Relaxed structures: WSi2C3

In WSi2C3, every W atom was replaced by Mo or Ta. Each began in the structure of WSi2C3, and the atoms and the lattice relaxed within its symmetry.

WSi2C3 (P3m1), relaxed in r2SCAN+SOC:
{"group": "P3m1", "cell": {"a": 3.094, "c": 8.091}, "sites": [["C", "1a", 0, 0, 0.9788], ["C", "1b", "1/3", "2/3", 0.6683], ["C", "1c", "2/3", "1/3", 0.3587], ["Si", "1b", "1/3", "2/3", 0.907], ["Si", "1c", "2/3", "1/3", 0.5956], ["W", "1a", 0, 0, 0.2416]]}

MoSi2C3 (P3m1), relaxed in r2SCAN:
{"group": "P3m1", "cell": {"a": 3.1, "c": 8.06}, "sites": [["C", "1a", 0, 0, 0.9791], ["C", "1b", "1/3", "2/3", 0.6681], ["C", "1c", "2/3", "1/3", 0.3572], ["Mo", "1a", 0, 0, 0.243], ["Si", "1b", "1/3", "2/3", 0.9078], ["Si", "1c", "2/3", "1/3", 0.5948]]}

MoSi2C3 (P3m1), relaxed in r2SCAN+SOC:
{"group": "P3m1", "cell": {"a": 3.1, "c": 8.059}, "sites": [["C", "1a", 0, 0, 0.9791], ["C", "1b", "1/3", "2/3", 0.6681], ["C", "1c", "2/3", "1/3", 0.3571], ["Mo", "1a", 0, 0, 0.2429], ["Si", "1b", "1/3", "2/3", 0.9079], ["Si", "1c", "2/3", "1/3", 0.5949]]}

TaSi2C3 (P3m1), relaxed in r2SCAN+SOC:
{"group": "P3m1", "cell": {"a": 3.162, "c": 8.051}, "sites": [["C", "1a", 0, 0, 0.9767], ["C", "1b", "1/3", "2/3", 0.6674], ["C", "1c", "2/3", "1/3", 0.3583], ["Si", "1b", "1/3", "2/3", 0.9074], ["Si", "1c", "2/3", "1/3", 0.5949], ["Ta", "1a", 0, 0, 0.2453]]}
